Relaxed structures: Ti

In pure Ti, one Ti atom in 36 was replaced by Al, Ga or Ir. All runs used one cell of 36 atoms, in which the atoms and the lattice relaxed.

Ti (P63/mmc), relaxed in optPBE-vdW (VASP):
{"group": "P6_3/mmc", "cell": {"a": 2.933, "c": 4.648}, "sites": [["Ti", "2c", "1/3", "2/3", 0.25]]}

Al substituting for Ti in Ti (P63/mmc), 1 in 36, relaxed in r2SCAN (our DFT code):
{"group": "P-6m2", "cell": {"a": 8.79, "c": 9.273}, "sites": [["Al", "1a", 0, 0, 0], ["Ti", "1b", 0, 0, 0.5], ["Ti", "1c", "1/3", "2/3", 0], ["Ti", "1d", "1/3", "2/3", 0.5], ["Ti", "1e", "2/3", "1/3", 0], ["Ti", "1f", "2/3", "1/3", 0.5], ["Ti", "6l", 0.3314, 0.0028, 0], ["Ti", "6m", 0.001, 0.3337, 0.5], ["Ti", "6n", 0.1098, 0.2196, 0.2492], ["Ti", "6n", 0.1107, 0.5554, 0.2488], ["Ti", "6n", 0.4468, 0.2234, 0.2522]]}

Al substituting for Ti in Ti (P63/mmc), 1 in 36, relaxed in PBEsol (our DFT code):
{"group": "P-6m2", "cell": {"a": 8.69, "c": 9.178}, "sites": [["Al", "1a", 0, 0, 0], ["Ti", "1b", 0, 0, 0.5], ["Ti", "1c", "1/3", "2/3", 0], ["Ti", "1d", "1/3", "2/3", 0.5], ["Ti", "1e", "2/3", "1/3", 0], ["Ti", "1f", "2/3", "1/3", 0.5], ["Ti", "6l", 0.3314, 0.0027, 0], ["Ti", "6m", 0.0009, 0.3335, 0.5], ["Ti", "6n", 0.1099, 0.2197, 0.2494], ["Ti", "6n", 0.1108, 0.5554, 0.2491], ["Ti", "6n", 0.4468, 0.2234, 0.2521]]}

Al substituting for Ti in Ti (P63/mmc), 1 in 36, relaxed in optPBE-vdW (VASP):
{"group": "P-6m2", "cell": {"a": 8.789, "c": 9.285}, "sites": [["Al", "1a", 0, 0, 0], ["Ti", "1b", 0, 0, 0.5], ["Ti", "1c", "1/3", "2/3", 0], ["Ti", "1d", "1/3", "2/3", 0.5], ["Ti", "1e", "2/3", "1/3", 0], ["Ti", "1f", "2/3", "1/3", 0.5], ["Ti", "6l", 0.3314, 0.0026, 0], ["Ti", "6m", 0.0009, 0.3335, 0.5], ["Ti", "6n", 0.1098, 0.2196, 0.2494], ["Ti", "6n", 0.1108, 0.5554, 0.249], ["Ti", "6n", 0.4468, 0.2234, 0.2521]]}

Al substituting for Ti in Ti (P63/mmc), 1 in 36, relaxed in HSE06 (our DFT code):
{"group": "P-6m2", "cell": {"a": 8.765, "c": 9.261}, "sites": [["Al", "1a", 0, 0, 0], ["Ti", "1b", 0, 0, 0.5], ["Ti", "1c", "1/3", "2/3", 0], ["Ti", "1d", "1/3", "2/3", 0.5], ["Ti", "1e", "2/3", "1/3", 0], ["Ti", "1f", "2/3", "1/3", 0.5], ["Ti", "6l", 0.3314, 0.0027, 0], ["Ti", "6m", 0.0008, 0.3337, 0.5], ["Ti", "6n", 0.11, 0.2201, 0.2495], ["Ti", "6n", 0.1104, 0.5552, 0.2487], ["Ti", "6n", 0.4462, 0.2231, 0.2515]]}

Ga substituting for Ti in Ti (P63/mmc), 1 in 36, relaxed in r2SCAN (our DFT code):
{"group": "P-6m2", "cell": {"a": 8.782, "c": 9.266}, "sites": [["Ga", "1a", 0, 0, 0], ["Ti", "1b", 0, 0, 0.5], ["Ti", "1c", "1/3", "2/3", 0], ["Ti", "1d", "1/3", "2/3", 0.5], ["Ti", "1e", "2/3", "1/3", 0], ["Ti", "1f", "2/3", "1/3", 0.5], ["Ti", "6l", 0.331, 0.0037, 0], ["Ti", "6m", 0.0014, 0.3338, 0.5], ["Ti", "6n", 0.1093, 0.2186, 0.2487], ["Ti", "6n", 0.1106, 0.5553, 0.2483], ["Ti", "6n", 0.4473, 0.2236, 0.2526]]}

Ga substituting for Ti in Ti (P63/mmc), 1 in 36, relaxed in PBEsol (our DFT code):
{"group": "P-6m2", "cell": {"a": 8.683, "c": 9.172}, "sites": [["Ga", "1a", 0, 0, 0], ["Ti", "1b", 0, 0, 0.5], ["Ti", "1c", "1/3", "2/3", 0], ["Ti", "1d", "1/3", "2/3", 0.5], ["Ti", "1e", "2/3", "1/3", 0], ["Ti", "1f", "2/3", "1/3", 0.5], ["Ti", "6l", 0.3309, 0.0033, 0], ["Ti", "6m", 0.0012, 0.3336, 0.5], ["Ti", "6n", 0.1092, 0.2185, 0.2488], ["Ti", "6n", 0.1108, 0.5554, 0.2485], ["Ti", "6n", 0.4473, 0.2236, 0.2525]]}

Ga substituting for Ti in Ti (P63/mmc), 1 in 36, relaxed in optPBE-vdW (VASP):
{"group": "P-6m2", "cell": {"a": 8.782, "c": 9.282}, "sites": [["Ga", "1a", 0, 0, 0], ["Ti", "1b", 0, 0, 0.5], ["Ti", "1c", "1/3", "2/3", 0], ["Ti", "1d", "1/3", "2/3", 0.5], ["Ti", "1e", "2/3", "1/3", 0], ["Ti", "1f", "2/3", "1/3", 0.5], ["Ti", "6l", 0.3312, 0.0034, 0], ["Ti", "6m", 0.0012, 0.3337, 0.5], ["Ti", "6n", 0.1094, 0.2189, 0.249], ["Ti", "6n", 0.1107, 0.5554, 0.2486], ["Ti", "6n", 0.4472, 0.2236, 0.2525]]}

Ga substituting for Ti in Ti (P63/mmc), 1 in 36, relaxed in HSE06 (our DFT code):
{"group": "P-6m2", "cell": {"a": 8.76, "c": 9.257}, "sites": [["Ga", "1a", 0, 0, 0], ["Ti", "1b", 0, 0, 0.5], ["Ti", "1c", "1/3", "2/3", 0], ["Ti", "1d", "1/3", "2/3", 0.5], ["Ti", "1e", "2/3", "1/3", 0], ["Ti", "1f", "2/3", "1/3", 0.5], ["Ti", "6l", 0.3311, 0.0034, 0], ["Ti", "6m", 0.001, 0.3338, 0.5], ["Ti", "6n", 0.1097, 0.2194, 0.2493], ["Ti", "6n", 0.1102, 0.5551, 0.2484], ["Ti", "6n", 0.4466, 0.2233, 0.2518]]}

Ir substituting for Ti in Ti (P63/mmc), 1 in 36, relaxed in r2SCAN (our DFT code):
{"group": "P-6m2", "cell": {"a": 8.768, "c": 9.267}, "sites": [["Ir", "1a", 0, 0, 0], ["Ti", "1b", 0, 0, 0.5], ["Ti", "1c", "1/3", "2/3", 0], ["Ti", "1d", "1/3", "2/3", 0.5], ["Ti", "1e", "2/3", "1/3", 0], ["Ti", "1f", "2/3", "1/3", 0.5], ["Ti", "6l", 0.3349, 0.0071, 0], ["Ti", "6m", 0.0022, 0.3343, 0.5], ["Ti", "6n", 0.1082, 0.2164, 0.2467], ["Ti", "6n", 0.112, 0.556, 0.2475], ["Ti", "6n", 0.4478, 0.2239, 0.2527]]}

Ir substituting for Ti in Ti (P63/mmc), 1 in 36, relaxed in PBEsol (our DFT code):
{"group": "P-6m2", "cell": {"a": 8.671, "c": 9.166}, "sites": [["Ir", "1a", 0, 0, 0], ["Ti", "1b", 0, 0, 0.5], ["Ti", "1c", "1/3", "2/3", 0], ["Ti", "1d", "1/3", "2/3", 0.5], ["Ti", "1e", "2/3", "1/3", 0], ["Ti", "1f", "2/3", "1/3", 0.5], ["Ti", "6l", 0.3342, 0.0065, 0], ["Ti", "6m", 0.0021, 0.3341, 0.5], ["Ti", "6n", 0.1087, 0.2174, 0.2474], ["Ti", "6n", 0.1119, 0.5559, 0.2476], ["Ti", "6n", 0.447, 0.2235, 0.2522]]}

Ir substituting for Ti in Ti (P63/mmc), 1 in 36, relaxed in optPBE-vdW (VASP):
{"group": "P-6m2", "cell": {"a": 8.771, "c": 9.275}, "sites": [["Ir", "1a", 0, 0, 0], ["Ti", "1b", 0, 0, 0.5], ["Ti", "1c", "1/3", "2/3", 0], ["Ti", "1d", "1/3", "2/3", 0.5], ["Ti", "1e", "2/3", "1/3", 0], ["Ti", "1f", "2/3", "1/3", 0.5], ["Ti", "6l", 0.335, 0.0067, 0], ["Ti", "6m", 0.0022, 0.3341, 0.5], ["Ti", "6n", 0.1088, 0.2177, 0.2477], ["Ti", "6n", 0.1118, 0.5559, 0.2477], ["Ti", "6n", 0.4471, 0.2235, 0.2523]]}

Ir substituting for Ti in Ti (P63/mmc), 1 in 36, relaxed in HSE06 (our DFT code):
{"group": "P-6m2", "cell": {"a": 8.742, "c": 9.264}, "sites": [["Ir", "1a", 0, 0, 0], ["Ti", "1b", 0, 0, 0.5], ["Ti", "1c", "1/3", "2/3", 0], ["Ti", "1d", "1/3", "2/3", 0.5], ["Ti", "1e", "2/3", "1/3", 0], ["Ti", "1f", "2/3", "1/3", 0.5], ["Ti", "6l", 0.3364, 0.0079, 0], ["Ti", "6m", 0.0021, 0.3345, 0.5], ["Ti", "6n", 0.1081, 0.2163, 0.2471], ["Ti", "6n", 0.1123, 0.5561, 0.2475], ["Ti", "6n", 0.4485, 0.2242, 0.2527]]}
